Relaxed structures: TlAsS2

Sheets with different numbers of (001) layers were taken from layered TlAsS2, stacked as in the bulk. Indices refer to the conventional cell of the ordered crystal (P-1). Each sheet stands free in vacuum, and its atoms and in-plane lattice relaxed.

TlAsS2 (P-1), relaxed in r2SCAN+rVV10 (VASP):
{"group": "P-1", "cell": {"a": 5.986, "b": 6.104, "c": 6.613, "alpha": 63.09, "beta": 75.9, "gamma": 88.31}, "sites": [["As", "2i", 0.4085, 0.6654, 0.2587], ["S", "2i", 0.2324, 0.3813, 0.6535], ["S", "2i", 0.3183, 0.0172, 0.2599], ["Tl", "2i", 0.1663, 0.8238, 0.7927]]}

TlAsS2 (P-1), relaxed in rev-vdW-DF2 (VASP):
{"group": "P-1", "cell": {"a": 6.078, "b": 6.094, "c": 6.546, "alpha": 73.75, "beta": 63.48, "gamma": 84.87}, "sites": [["As", "2i", 0.3292, 0.5767, 0.7557], ["S", "2i", 0.0314, 0.319, 0.2524], ["S", "2i", 0.3974, 0.2282, 0.651], ["Tl", "2i", 0.1615, 0.8332, 0.206]]}

A sheet of TlAsS2 (P-1), 1 layer, relaxed in r2SCAN+rVV10 (VASP):
8
Lattice="6.2001 0.2712 0 -0.2789 5.8447 0 0 0 16.3226" pbc="T T F"
Tl 4.395 5.367 6.357
S 5.281 2.458 6.986
As 1.211 2.599 7.007
S 1.244 4.995 7.077
S 1.776 2.526 9.246
As 1.808 4.922 9.316
S 3.938 5.334 9.337
Tl 4.824 2.425 9.966

A sheet of TlAsS2 (P-1), 1 layer, relaxed in rev-vdW-DF2 (VASP):
8
Lattice="6.2085 0.2964 0 -0.2544 5.8185 0 0 0 16.3226" pbc="T T F"
Tl 4.44 5.369 6.331
As 1.232 2.543 7.022
S 5.276 2.474 6.961
S 1.3 4.991 7.028
S 1.754 2.511 9.295
As 1.823 4.959 9.3
S 3.987 5.323 9.362
Tl 4.824 2.429 9.992

A sheet of TlAsS2 (P-1), 2 layers, relaxed in r2SCAN+rVV10 (VASP):
16
Lattice="6.1817 0.1629 0 -0.3873 5.9051 0 0 0 21.9674" pbc="T T F"
Tl 4.577 5.354 6.46
As 1.45 2.705 6.815
S 5.504 2.423 6.879
S 1.467 5.054 7.129
S 2.129 2.42 9.02
As 1.947 4.736 9.406
S 4.055 5.333 9.529
Tl 5.14 2.418 9.848
Tl 1.38 0.848 12.119
S 2.077 3.838 12.439
As 4.185 4.435 12.561
S 4.391 0.846 12.948
S 4.665 4.117 14.838
S 1.016 0.843 15.088
As 5.07 0.561 15.152
Tl 1.556 3.817 15.508

A sheet of TlAsS2 (P-1), 2 layers, relaxed in rev-vdW-DF2 (VASP):
16
Lattice="6.178 0.1835 0 -0.3678 5.9203 0 0 0 21.9674" pbc="T T F"
Tl 4.628 5.398 6.461
S 5.516 2.462 6.845
As 1.504 2.707 6.811
S 1.535 5.079 7.13
S 2.148 2.406 9.051
As 1.96 4.748 9.463
S 4.108 5.345 9.605
Tl 5.163 2.418 9.82
Tl 1.362 0.878 12.147
S 2.05 3.871 12.362
As 4.198 4.469 12.504
S 4.378 0.891 12.917
S 4.623 4.138 14.837
S 1.01 0.835 15.122
As 5.022 0.589 15.156
Tl 1.53 3.819 15.506
